Relaxed structures: K2N2F

In K2N2F, a fraction x of the K atoms was replaced by Rb. Every composition used one cell of 10 atoms with 4 of these sites, and the atoms and the lattice relaxed.

K2N2F (C2/m), relaxed in optPBE-vdW (VASP):
{"group": "C2/m", "cell": {"a": 6.979, "b": 3.848, "c": 7.655, "beta": 112.55}, "sites": [["F", "2a", 0, 0, 0], ["K", "4i", 0.2462, 0, 0.7855], ["N", "4i", 0.0471, 0.5, 0.4501]]}

K2N2F (C2/m), relaxed in HSE06 (our DFT code):
{"group": "C2/m", "cell": {"a": 6.987, "b": 3.815, "c": 7.657, "beta": 112.15}, "sites": [["F", "2a", 0, 0, 0], ["K", "4i", 0.2487, 0.5, 0.2145], ["N", "4i", 0.0458, 0.5, 0.4509]]}

K2N2F (C2/m), relaxed in LDA (CP2K):
{"group": "C2/m", "cell": {"a": 6.676, "b": 3.651, "c": 7.362, "beta": 112.62}, "sites": [["F", "2a", 0, 0, 0], ["K", "4i", 0.2441, 0, 0.7859], ["N", "4i", 0.0509, 0.5, 0.45]]}

RbK3N4F2 (Cm), relaxed in r2SCAN (our DFT code):
{"group": "Cm", "cell": {"a": 14.195, "b": 3.831, "c": 7.049, "beta": 94.91}, "sites": [["F", "2a", 0.4936, 0.5, 0.0097], ["F", "2a", 0.4983, 0, 0.4914], ["K", "2a", 0.1063, 0, 0.355], ["K", "2a", 0.3897, 0, 0.1457], ["K", "2a", 0.3946, 0.5, 0.6434], ["N", "2a", 0.2266, 0.5, 0.1882], ["N", "2a", 0.2308, 0, 0.6695], ["N", "2a", 0.2754, 0.5, 0.3296], ["N", "2a", 0.2784, 0, 0.8128], ["Rb", "2a", 0.1063, 0.5, 0.8547]]}

RbK3N4F2 (Cm), relaxed in PBEsol (our DFT code):
{"group": "Cm", "cell": {"a": 14.192, "b": 3.816, "c": 6.97, "beta": 94.59}, "sites": [["F", "2a", 0.494, 0.5, 0.0088], ["F", "2a", 0.4985, 0, 0.4923], ["K", "2a", 0.1065, 0, 0.3555], ["K", "2a", 0.3894, 0, 0.1445], ["K", "2a", 0.3941, 0.5, 0.643], ["N", "2a", 0.2263, 0.5, 0.1879], ["N", "2a", 0.2302, 0, 0.6685], ["N", "2a", 0.2756, 0.5, 0.3307], ["N", "2a", 0.2783, 0, 0.8132], ["Rb", "2a", 0.1071, 0.5, 0.8555]]}

RbK3N4F2 (Cm), relaxed in HSE06 (our DFT code):
{"group": "Cm", "cell": {"a": 14.44, "b": 3.865, "c": 7.092, "beta": 95.01}, "sites": [["F", "2a", 0.4939, 0.5, 0.0089], ["F", "2a", 0.4984, 0, 0.4924], ["K", "2a", 0.1061, 0, 0.3591], ["K", "2a", 0.3901, 0, 0.1409], ["K", "2a", 0.3942, 0.5, 0.6396], ["N", "2a", 0.2266, 0.5, 0.1898], ["N", "2a", 0.2303, 0, 0.6714], ["N", "2a", 0.2754, 0.5, 0.3277], ["N", "2a", 0.2779, 0, 0.8112], ["Rb", "2a", 0.1071, 0.5, 0.859]]}

RbKN2F (C2/m), relaxed in PBEsol (our DFT code):
{"group": "C2/m", "cell": {"a": 14.386, "b": 3.869, "c": 7.063, "beta": 94.66}, "sites": [["F", "2a", 0, 0, 0], ["F", "2d", 0, 0.5, 0.5], ["K", "4i", 0.1054, 0, 0.3574], ["N", "4i", 0.2227, 0.5, 0.1967], ["N", "4i", 0.2294, 0, 0.6614], ["Rb", "4i", 0.1102, 0.5, 0.8552]]}

RbKN2F (C2/m), relaxed in optPBE-vdW (VASP):
{"group": "C2/m", "cell": {"a": 14.582, "b": 3.952, "c": 7.179, "beta": 94.71}, "sites": [["F", "2a", 0, 0, 0], ["F", "2d", 0, 0.5, 0.5], ["K", "4i", 0.1046, 0, 0.355], ["N", "4i", 0.2224, 0.5, 0.1983], ["N", "4i", 0.2294, 0, 0.661], ["Rb", "4i", 0.1104, 0.5, 0.8535]]}

RbKN2F (C2/m), relaxed in HSE06 (our DFT code):
{"group": "C2/m", "cell": {"a": 14.651, "b": 3.92, "c": 7.19, "beta": 95.11}, "sites": [["F", "2a", 0, 0, 0], ["F", "2d", 0, 0.5, 0.5], ["K", "4i", 0.1051, 0, 0.3607], ["N", "4i", 0.2232, 0.5, 0.1983], ["N", "4i", 0.2294, 0, 0.6646], ["Rb", "4i", 0.1098, 0.5, 0.8588]]}

RbKN2F (C2/m), relaxed in LDA (CP2K):
{"group": "C2/m", "cell": {"a": 14.055, "b": 3.75, "c": 6.88, "beta": 94.57}, "sites": [["F", "2a", 0, 0, 0], ["F", "2d", 0, 0.5, 0.5], ["K", "4i", 0.1037, 0, 0.3532], ["N", "4i", 0.2216, 0.5, 0.198], ["N", "4i", 0.23, 0, 0.6544], ["Rb", "4i", 0.1108, 0.5, 0.8518]]}

Rb3KN4F2 (Cm), relaxed in PBEsol (our DFT code):
{"group": "Cm", "cell": {"a": 14.553, "b": 3.921, "c": 7.143, "beta": 94.71}, "sites": [["F", "2a", 0.0016, 0, 0.0082], ["F", "2a", 0.006, 0.5, 0.4918], ["K", "2a", 0.1081, 0, 0.3569], ["N", "2a", 0.2223, 0.5, 0.1886], ["N", "2a", 0.2262, 0, 0.67], ["N", "2a", 0.2697, 0.5, 0.3288], ["N", "2a", 0.2724, 0, 0.812], ["Rb", "2a", 0.1082, 0.5, 0.8562], ["Rb", "2a", 0.3905, 0, 0.1446], ["Rb", "2a", 0.3951, 0.5, 0.643]]}

Rb3KN4F2 (Cm), relaxed in HSE06 (our DFT code):
{"group": "Cm", "cell": {"a": 14.83, "b": 3.971, "c": 7.284, "beta": 95.2}, "sites": [["F", "2a", 0.0018, 0, 0.0085], ["F", "2a", 0.0062, 0.5, 0.4917], ["K", "2a", 0.1074, 0, 0.3607], ["N", "2a", 0.2227, 0.5, 0.1907], ["N", "2a", 0.2263, 0, 0.673], ["N", "2a", 0.2697, 0.5, 0.3257], ["N", "2a", 0.2721, 0, 0.8099], ["Rb", "2a", 0.108, 0.5, 0.86], ["Rb", "2a", 0.3909, 0, 0.1405], ["Rb", "2a", 0.3949, 0.5, 0.6392]]}

Rb2N2F (C2/m), relaxed in optPBE-vdW (VASP):
{"group": "C2/m", "cell": {"a": 7.35, "b": 4.065, "c": 8.045, "beta": 112.34}, "sites": [["F", "2a", 0, 0, 0], ["N", "4i", 0.0467, 0.5, 0.4544], ["Rb", "4i", 0.2469, 0, 0.7846]]}

Rb2N2F (C2/m), relaxed in HSE06 (our DFT code):
{"group": "C2/m", "cell": {"a": 7.375, "b": 4.028, "c": 8.054, "beta": 111.88}, "sites": [["F", "2a", 0, 0, 0], ["N", "4i", 0.0446, 0.5, 0.4545], ["Rb", "4i", 0.2471, 0.5, 0.2151]]}

Rb2N2F (C2/m), relaxed in LDA (CP2K):
{"group": "C2/m", "cell": {"a": 7.042, "b": 3.865, "c": 7.769, "beta": 112.32}, "sites": [["F", "2a", 0, 0, 0], ["N", "4i", 0.0499, 0.5, 0.4542], ["Rb", "4i", 0.2454, 0, 0.7853]]}
